Relaxed structures: FeAl2F9

The amount of Sn in FeAl2F9 was varied, by putting it in place of one Al atom in cells of 36 and 24 atoms. In each cell the atoms and the lattice relaxed.

Sn substituting for Al in FeAl2F9 (P-3m1), 16.7% Sn, spin-polarized, relaxed in PBE (GPAW):
{"group": "R3", "cell": {"a": 9.294, "c": 19.869}, "sites": [["Al", "3a", 0, 0, 0.2214], ["Al", "3a", 0, 0, 0.5511], ["Al", "9b", 0.0059, 0.6545, 0.7781], ["F", "9b", 0.0004, 0.8221, 0.8313], ["F", "9b", 0.0013, 0.8369, 0.1667], ["F", "9b", 0.0032, 0.1604, 0.6059], ["F", "9b", 0.0042, 0.4978, 0.7258], ["F", "9b", 0.0057, 0.1637, 0.2738], ["F", "9b", 0.0062, 0.5185, 0.061], ["F", "9b", 0.1599, 0.8247, 0.7265], ["F", "9b", 0.1626, 0.4943, 0.6099], ["F", "9b", 0.1709, 0.1616, 0.499], ["Fe", "9b", 0.0185, 0.3395, 0.3357], ["Sn", "3a", 0, 0, 0.8864]]}
